Relaxed structures: Hf3SSe5

Sheets with different numbers of layers were taken from layered Hf3SSe5, stacked as in the bulk. Each sheet stands free in vacuum, and its atoms and in-plane lattice relaxed.

A sheet of Hf3SSe5 (Cm), 1 layer, relaxed in PBE+D3(BJ):
9
Lattice="3.7176 0 0 -1.8588 9.6389 0 0 0 16.1949" pbc="T T F"
Se 0 4.264 6.492
Se 1.859 7.523 6.488
S 1.859 1.062 6.7
Hf 0 0.019 8.088
Hf 1.859 3.19 8.083
Hf 0 6.429 8.077
Se 0 2.154 9.703
Se 1.859 5.356 9.664
Se 0 8.558 9.689

A sheet of Hf3SSe5 (Cm), 2 layers, relaxed in PBE+D3(BJ):
18
Lattice="3.7104 0 0 -1.8552 9.6204 0 0 0 22.2451" pbc="T T F"
Se 0 4.263 6.479
Se 1.855 7.503 6.48
S 1.855 1.064 6.68
Hf 0 0.022 8.07
Hf 1.855 3.187 8.072
Hf 0 6.416 8.077
Se 0 2.153 9.686
Se 1.855 5.342 9.664
Se 0 8.549 9.672
Se 1.855 1.085 12.56
Se 1.855 7.47 12.563
S 0 4.274 12.739
Hf 1.855 3.229 14.133
Hf 0 6.391 14.143
Hf 0 0.005 14.155
Se 0 2.142 15.745
Se 0 8.548 15.739
Se 1.855 5.351 15.761
